Trigonal TiTa2Nb3N6 from first principles

The starting structure is that of NbN (P-6m2), with 1/3 of the Nb replaced by Ta and 1/6 of the Nb replaced by Ti in one ordered arrangement.

How was it computed?
r2SCAN: meta-GGA DFT (VASP), gave the structure
PET-MAD-S 1.6: machine-learned potential, relaxed for itself

Computing times, on virtual CPUs of a shared Intel Xeon server
Method | k-points | One run
r2SCAN (VASP) | 13×13×2 | not given
r2SCAN (GPAW) | 13×13×2 | 5.3 min on 8 CPUs
LAK (VASP) | 13×13×2 | not given
PET-MAD-S 1.6 | n/a | under 1 s on 1 CPU
One run is the wall time to compute the 12-atom cell from scratch, at fixed geometry with those k-points, plus any analysis of its bands, orbitals and charges, which differs between methods.

The density of states is a broadened average over interpolated bands, and can be 20% or more from the value at the Fermi level itself.

What does the calculation predict?
Method | Formation energy (eV/atom) | Volume per atom (Å³) | Bulk modulus (GPa) | Density of states within 0.4 eV of E_F (states/eV per atom)
r2SCAN | −1.413 | 10.67 | n/a | 0.28
PET-MAD-S 1.6 | −1.448 | 10.67 | 262 | n/a

It has no band gap in r2SCAN, and the states at the Fermi level are mainly Ti d and Nb d.

What is known of its stability?
At 0 K, PET-MAD-S 1.6 finds no imaginary vibration in a supercell of 48 atoms.

Where are the atoms?
data_TiTa2Nb3N6
_symmetry_space_group_name_H-M 'P3m1'
_symmetry_Int_Tables_number 156
_cell_length_a 2.941
_cell_length_b 2.941
_cell_length_c 17.095
_cell_angle_alpha 90
_cell_angle_beta 90
_cell_angle_gamma 120
loop_
_atom_site_label
_atom_site_fract_x
_atom_site_fract_y
_atom_site_fract_z
N1 0 0 0.9991
N2 0 0 0.1681
N3 0 0 0.3353
N4 0 0 0.503
N5 0 0 0.6642
N6 0 0 0.8304
Ti1 0.3333 0.6667 0.5831
Nb1 0.3333 0.6667 0.0833
Nb2 0.3333 0.6667 0.4209
Nb3 0.3333 0.6667 0.9147
Ta1 0.3333 0.6667 0.2521
Ta2 0.3333 0.6667 0.7459